Relaxed structures: Ge3C

In Ge3C, one Ge atom in 21 (next to 3 C) was replaced by Al or Sb. All runs used one cell of 28 atoms, in which the atoms and the lattice relaxed.

Al substituting for Ge (next to 3 C) in Ge3C (R3m), 1 in 21, relaxed in LDA (Quantum ESPRESSO):
{"group": "R3", "cell": {"a": 9.363, "c": 18.19}, "sites": [["Al", "3a", 0, 0, 0.1449], ["C", "3a", 0, 0, 0.7848], ["C", "9b", 0.046, 0.8077, 0.4516], ["C", "9b", 0.1395, 0.4242, 0.7844], ["Ge", "3a", 0, 0, 0.28], ["Ge", "3a", 0, 0, 0.6759], ["Ge", "9b", 0.0459, 0.8121, 0.3432], ["Ge", "9b", 0.0482, 0.8101, 0.9505], ["Ge", "9b", 0.0501, 0.8115, 0.8166], ["Ge", "9b", 0.1402, 0.4277, 0.1496], ["Ge", "9b", 0.1409, 0.4253, 0.6762], ["Ge", "9b", 0.1446, 0.4273, 0.2827]]}

Sb substituting for Ge (next to 3 C) in Ge3C (R3m), 1 in 21, relaxed in LDA (Quantum ESPRESSO):
{"group": "R3", "cell": {"a": 9.566, "c": 17.983}, "sites": [["C", "3a", 0, 0, 0.3576], ["C", "9b", 0.0534, 0.4431, 0.6907], ["C", "9b", 0.138, 0.7052, 0.3592], ["Ge", "3a", 0, 0, 0.4672], ["Ge", "3a", 0, 0, 0.8593], ["Ge", "9b", 0.0331, 0.2286, 0.6611], ["Ge", "9b", 0.051, 0.2366, 0.5275], ["Ge", "9b", 0.0512, 0.2494, 0.1322], ["Ge", "9b", 0.1402, 0.7117, 0.469], ["Ge", "9b", 0.1487, 0.7139, 0.8555], ["Ge", "9b", 0.1519, 0.7139, 0.9915], ["Sb", "3a", 0, 0, 0.0054]]}
